Relaxed structures: Cu

Films of Cu with (111) faces were cut to different thicknesses. Each has the bulk's composition, and bare surfaces. The in-plane lattice was held at the bulk's, and all atoms relaxed.

The (111) surface of Cu (Fm-3m), 6.2 Å film, relaxed in PBEsol (Quantum ESPRESSO):
3
Lattice="2.5159 0 0 -1.258 2.1788 0 0 0 17.108" pbc="T T F"
Cu 0 1.453 6.522
Cu 1.258 0.726 8.554
Cu 0 0 10.586

The (111) surface of Cu (Fm-3m), 8.2 Å film, relaxed in PBEsol (Quantum ESPRESSO):
4
Lattice="2.5159 0 0 -1.258 2.1788 0 0 0 19.162" pbc="T T F"
Cu 0 1.453 6.526
Cu 1.258 0.726 8.562
Cu 0 0 10.6
Cu 0 1.453 12.636

The (111) surface of Cu (Fm-3m), 10.3 Å film, relaxed in PBEsol (Quantum ESPRESSO):
5
Lattice="2.5159 0 0 -1.258 2.1788 0 0 0 21.216" pbc="T T F"
Cu 0 1.453 6.511
Cu 1.258 0.726 8.558
Cu 0 0 10.608
Cu 0 1.453 12.658
Cu 1.258 0.726 14.705

The (111) surface of Cu (Fm-3m), 12.3 Å film, relaxed in PBEsol (Quantum ESPRESSO):
6
Lattice="2.5159 0 0 -1.258 2.1788 0 0 0 23.27" pbc="T T F"
Cu 0 1.453 6.499
Cu 1.258 0.726 8.548
Cu 0 0 10.606
Cu 0 1.453 12.664
Cu 1.258 0.726 14.722
Cu 0 0 16.771
